Computed properties of MgSbAs (Pna21)

This crystal was derived from MgP2 (Pna21) by replacing P by Sb, then replacing 50% of the Sb by As in an ordered pattern.

The geometry is from r2SCAN (our DFT code, 500 eV cutoff) under symmetry constraints. Single-point runs followed with the hybrid HSE06 (VASP). Values from PBEsol (our DFT code) and the machine-learned potential PET-OMat-S follow a separate relaxation.

Computing times, on virtual CPUs of a shared AMD EPYC server
Method | k-points | One run
r2SCAN (our DFT code) | 2×4×4 | 80 s on 1 CPU
PBEsol (our DFT code) | 2×4×4 | 46 s on 1 CPU
MS2 (VASP) | 2×4×4 | not given
RS-DDH (our DFT code) | 1×2×2 | 56 s on 1 CPU
HSE06 (VASP) | 1×2×2 | not given
PET-OMat-S | n/a | under 1 s on 1 CPU
One run is the wall time to compute the 12-atom cell from scratch, at fixed geometry with those k-points, plus any analysis of its bands, orbitals and charges, which differs between methods. One run of RS-DDH (our DFT code) leaves out the run for its permittivity.

Spin-orbit coupling is left out of the properties listed below, though the crystal holds Sb.

Property | r2SCAN | HSE06 | PBEsol | PET-OMat-S
Band gap (eV) | 0.88 | 1.21 | 0.58 | n/a
Formation energy (eV/atom) | −0.300 | n/a | −0.154 | −0.188
Volume per atom (Å³) | 31.01 | n/a | 30.63 | 31.65
Bulk modulus (GPa) | n/a | n/a | 38 | 37
Harmonic-mean electron mass (m_e) | 0.419 | n/a | 0.425 | n/a
Harmonic-mean hole mass (m_e) | 0.51 | n/a | 0.45 | n/a
Shear modulus (GPa) | n/a | n/a | 14 | 15
Debye temperature from elasticity (K) | n/a | n/a | 197 | 210

In r2SCAN the gap is indirect; the valence edge is mainly Sb p.

At 0 K, r2SCAN finds no imaginary vibration at the zone centre. Its r2SCAN energy of mixing from MgSb2 and MgAs2 in the Pna21 structure is +11 meV/atom.

The crystal is orthorhombic, Pna21 (No. 33), with a = 10.561 Å, b = 5.938 Å, c = 5.933 Å. Its sites are Mg 4a (0.3389, 0.383, 0.492); Sb 4a (0.0017, 0.249, 0.849); As 4a (0.3625, 0.068, 0.173). Mg has 2 As at 2.62 to 2.67 and 2 Sb at 2.84 to 2.88 Å.